Relaxed structures: Ni9SiSb2

One point defect at a time was put into Ni9SiSb2: Sb-on-Si antisite; Ni-on-Sb antisite. The perfect cell has 48 atoms. Its lattice was held, and the atoms relaxed.

Ni9SiSb2 (P4/mmm), relaxed in r2SCAN+rVV10:
{"group": "P4/mmm", "cell": {"a": 3.619, "c": 10.751}, "sites": [["Ni", "1a", 0, 0, 0], ["Ni", "2e", 0, 0.5, 0.5], ["Ni", "2g", 0, 0, 0.3268], ["Ni", "4i", 0, 0.5, 0.1511], ["Sb", "2h", 0.5, 0.5, 0.3259], ["Si", "1c", 0.5, 0.5, 0]]}

A neutral Sb-on-Si antisite in Ni9SiSb2 (P4/mmm), 48-atom cell, relaxed in r2SCAN:
{"group": "I4/mmm", "cell": {"a": 7.262, "c": 21.575}, "sites": [["Ni", "8h", 0.2456, 0.2456, 0], ["Ni", "16m", 0.2498, 0.2498, 0.164], ["Ni", "16n", 0, 0.248, 0.0761], ["Ni", "16n", 0, 0.2491, 0.2499], ["Ni", "16n", 0, 0.2611, 0.4213], ["Sb", "2b", 0, 0, 0.5], ["Sb", "4e", 0, 0, 0.1631], ["Sb", "4e", 0, 0, 0.3368], ["Sb", "8g", 0, 0.5, 0.165], ["Si", "2a", 0, 0, 0], ["Si", "4c", 0, 0.5, 0]]}

A neutral Sb-on-Si antisite in Ni9SiSb2 (P4/mmm), 48-atom cell, relaxed in PBEsol:
{"group": "I4/mmm", "cell": {"a": 7.241, "c": 21.527}, "sites": [["Ni", "8h", 0.2457, 0.2457, 0], ["Ni", "16m", 0.2498, 0.2498, 0.1641], ["Ni", "16n", 0, 0.2482, 0.0764], ["Ni", "16n", 0, 0.2491, 0.2499], ["Ni", "16n", 0, 0.2606, 0.4212], ["Sb", "2b", 0, 0, 0.5], ["Sb", "4e", 0, 0, 0.1632], ["Sb", "4e", 0, 0, 0.3368], ["Sb", "8g", 0, 0.5, 0.165], ["Si", "2a", 0, 0, 0], ["Si", "4c", 0, 0.5, 0]]}

A neutral Sb-on-Si antisite in Ni9SiSb2 (P4/mmm), 48-atom cell, relaxed in r2SCAN+rVV10:
{"group": "I4/mmm", "cell": {"a": 7.238, "c": 21.503}, "sites": [["Ni", "8h", 0.2456, 0.2456, 0.5], ["Ni", "16m", 0.2497, 0.2497, 0.3359], ["Ni", "16n", 0, 0.2481, 0.4237], ["Ni", "16n", 0, 0.2491, 0.2501], ["Ni", "16n", 0, 0.2607, 0.0787], ["Sb", "2a", 0, 0, 0], ["Sb", "4e", 0, 0, 0.1632], ["Sb", "4e", 0, 0, 0.3368], ["Sb", "8g", 0, 0.5, 0.165], ["Si", "2b", 0, 0, 0.5], ["Si", "4c", 0, 0.5, 0]]}

A neutral Ni-on-Sb antisite in Ni9SiSb2 (P4/mmm), 48-atom cell, spin-polarized, relaxed in r2SCAN:
{"group": "I4mm", "cell": {"a": 7.262, "c": 21.575}, "sites": [["Ni", "2a", 0, 0, 0.4127], ["Ni", "8c", 0.2447, 0.2447, 0.4133], ["Ni", "8c", 0.249, 0.249, 0.2505], ["Ni", "8c", 0.2496, 0.2496, 0.5866], ["Ni", "8d", 0, 0.2438, 0.4973], ["Ni", "8d", 0, 0.2451, 0.3276], ["Ni", "8d", 0, 0.2497, 0.9998], ["Ni", "8d", 0, 0.2499, 0.8256], ["Ni", "8d", 0, 0.2508, 0.6746], ["Ni", "8d", 0, 0.251, 0.1748], ["Sb", "2a", 0, 0, 0.0876], ["Sb", "2a", 0, 0, 0.5861], ["Sb", "2a", 0, 0, 0.9129], ["Sb", "4b", 0, 0.5, 0.0848], ["Sb", "4b", 0, 0.5, 0.4127], ["Si", "2a", 0, 0, 0.2517], ["Si", "2a", 0, 0, 0.7496], ["Si", "4b", 0, 0.5, 0.252]]}

A neutral Ni-on-Sb antisite in Ni9SiSb2 (P4/mmm), 48-atom cell, spin-polarized, relaxed in PBEsol:
{"group": "I4mm", "cell": {"a": 7.241, "c": 21.527}, "sites": [["Ni", "2a", 0, 0, 0.4129], ["Ni", "8c", 0.2445, 0.2445, 0.4135], ["Ni", "8c", 0.2489, 0.2489, 0.2505], ["Ni", "8c", 0.2496, 0.2496, 0.5865], ["Ni", "8d", 0, 0.2437, 0.4973], ["Ni", "8d", 0, 0.2449, 0.328], ["Ni", "8d", 0, 0.2496, 0.9997], ["Ni", "8d", 0, 0.2498, 0.826], ["Ni", "8d", 0, 0.251, 0.6743], ["Ni", "8d", 0, 0.2513, 0.1744], ["Sb", "2a", 0, 0, 0.0875], ["Sb", "2a", 0, 0, 0.5861], ["Sb", "2a", 0, 0, 0.913], ["Sb", "4b", 0, 0.5, 0.0844], ["Sb", "4b", 0, 0.5, 0.4128], ["Si", "2a", 0, 0, 0.2514], ["Si", "2a", 0, 0, 0.7495], ["Si", "4b", 0, 0.5, 0.2522]]}

A neutral Ni-on-Sb antisite in Ni9SiSb2 (P4/mmm), 48-atom cell, spin-polarized, relaxed in r2SCAN+rVV10:
{"group": "I4mm", "cell": {"a": 7.238, "c": 21.503}, "sites": [["Ni", "2a", 0, 0, 0.4128], ["Ni", "8c", 0.2447, 0.2447, 0.4134], ["Ni", "8c", 0.249, 0.249, 0.2505], ["Ni", "8c", 0.2496, 0.2496, 0.5866], ["Ni", "8d", 0, 0.2439, 0.4973], ["Ni", "8d", 0, 0.245, 0.3278], ["Ni", "8d", 0, 0.2497, 0.9998], ["Ni", "8d", 0, 0.2499, 0.8258], ["Ni", "8d", 0, 0.2508, 0.6744], ["Ni", "8d", 0, 0.251, 0.1746], ["Sb", "2a", 0, 0, 0.0875], ["Sb", "2a", 0, 0, 0.5861], ["Sb", "2a", 0, 0, 0.9129], ["Sb", "4b", 0, 0.5, 0.0848], ["Sb", "4b", 0, 0.5, 0.4127], ["Si", "2a", 0, 0, 0.2516], ["Si", "2a", 0, 0, 0.7496], ["Si", "4b", 0, 0.5, 0.252]]}
